Crystal record: AuMgBi (P3m1)

AuMgBi was built from AuSnBi (P3m1) by replacing Sn by Mg.

Method
Our DFT code relaxed the cell in PBEsol, with our DFT code's soft PAW datasets, plane waves to 420 eV, Gaussian smearing of 0.1 eV. A copy was also relaxed with the hybrid HSE06 (our DFT code), the machine-learned potential PET-OMat-S and r2SCAN (our DFT code).

Computing times, on virtual CPUs of a shared AMD EPYC server
Method | k-points | One run
PBEsol (our DFT code) | 10×10×7 | 32 s on 1 CPU
v2-sregTM (VASP) | 10×10×7 | not given
r2SCAN (our DFT code) | 10×10×7 | 24 s on 1 CPU
HSE06 (our DFT code) | 8×8×6 | 79 s on 2 CPUs
PET-OMat-S | n/a | under 1 s on 1 CPU
One run is the wall time to compute the 3-atom cell from scratch, at fixed geometry with those k-points, plus any analysis of its bands, orbitals and charges, which differs between methods.

The cell's proportions changed by 46% as it relaxed. A machine-learned potential finds that this structure, once disturbed, distorts and gains at least 111 meV per atom. The Fermi velocity is from interpolated bands, which at times puts it 10 to 20% too low. HSE06 tends to make a metal's bands too wide and its moments too large, so a GGA is often nearer to measurement. The density of states is a broadened average over interpolated bands, and can be 20% or more from the value at the Fermi level itself.

Properties
Property | PBEsol | HSE06 | PET-OMat-S | r2SCAN
Formation energy (eV/atom) | −0.177 | −0.168 | −0.172 | −0.156
Volume per atom (Å³) | 23.21 | 23.98 | 24.51 | 24.06
Bulk modulus (GPa) | 48 | 43 | 43 | n/a
Density of states at E_F (states/eV per atom) | 0.38 | 0.35 | n/a | 0.37
Shear modulus (GPa) | 8 | 6 | 10 | n/a
Debye temperature from elasticity (K) | 106 | 93 | 120 | n/a
Highest phonon at Γ (cm⁻¹) | 226 | 210 | 216 | 214
Mean Fermi velocity (10⁵ m/s) | 8.4 | 9.6 | n/a | 8.8

It has no band gap in PBEsol. It has none in HSE06 either.

Stability
At 0 K, PBEsol finds no imaginary vibration at the zone centre, though r2SCAN finds almost no stiffness against one strain.

Structure
The crystal is trigonal, P3m1 (No. 156), with a = 4.591 Å, c = 3.813 Å. Its sites are Mg 1b (1/3, 2/3, 0.215); Au 1a (0, 0, 0.042); Bi 1c (2/3, 1/3, 0.706).